LiH4AsCO3 (P21/c)

LiH4AsCO3 was built from LiH4PCO3 (P21/c) by replacing P by As.

How was it computed?
VASP relaxed the cell in HSE06+D3, with PBE PAW potentials (H, Li_sv, C, O, As), a 520 eV cutoff, Gaussian smearing of 0.02 eV, 25% exact exchange screened at 0.2 1/Å, and energies, forces and stresses corrected to twice the k-points along each axis by r2SCAN's change. A copy was also relaxed with r2SCAN+D3(BJ) (our DFT code) and the machine-learned potential MACE-MPA-0+D3(BJ).

Computing times, on virtual CPUs of a shared AMD EPYC server
Method | k-points | One run
HSE06+D3 (VASP) | 2×4×2 | not given
r2SCAN+D3(BJ) (our DFT code) | 2×5×2 | 71 s on 1 CPU
r2SCAN+rVV10 (our DFT code) | 2×5×2 | 50 s on 1 CPU
SCAN+rVV10 (VASP) | 2×5×2 | not given
MACE-MPA-0+D3(BJ) | n/a | 1.7 s on 1 CPU
One run is the wall time to compute the 40-atom cell from scratch, at fixed geometry with those k-points, plus any analysis of its bands, orbitals and charges, which differs between methods. Semilocal runs correct the energies, forces and stresses of HSE06+D3 (VASP) for a coarse k-mesh, and a single run's time leaves them out.

The formation energy's elemental references include diamond-cubic C. HSE06+D3 (VASP): In tests on layered crystals, this functional mostly had a layer's own lattice within 1%, but put the layers 2 to 3% too far apart. The HSE06+D3 k-mesh is coarse, which can put its gap about 0.1 eV off.

Where are the atoms?
{"space_group": "P21/c (No. 14)", "abc_angstrom": [9.544, 4.637, 9.473], "angles": [90, 96.58, 90], "sites": [["H", "4e", 0.7298, 0.3381, 0.034], ["H", "4e", 0.0956, 0.0444, 0.2314], ["H", "4e", 0.1658, 0.4028, 0.2407], ["H", "4e", 0.0479, 0.2877, 0.0887], ["Li", "4e", 0.4939, 0.0912, 0.3636], ["C", "4e", 0.1313, 0.2236, 0.1707], ["O", "4e", 0.7819, 0.1501, 0.0469], ["O", "4e", 0.361, 0.3719, 0.0033], ["O", "4e", 0.593, 0.4183, 0.3061], ["As", "4e", 0.2887, 0.0923, 0.0825]]}

What does the calculation predict?
Method | Band gap (eV) | Formation energy (eV/atom) | Volume per atom (Å³) | Harmonic-mean electron mass (m_e)
HSE06+D3 | 6.34 | n/a | 10.41 | n/a
r2SCAN+D3(BJ) | 5.20 | −1.013 | 10.34 | 0.545
MACE-MPA-0+D3(BJ) | n/a | −1.077 | 10.92 | n/a

In HSE06+D3 the gap is indirect.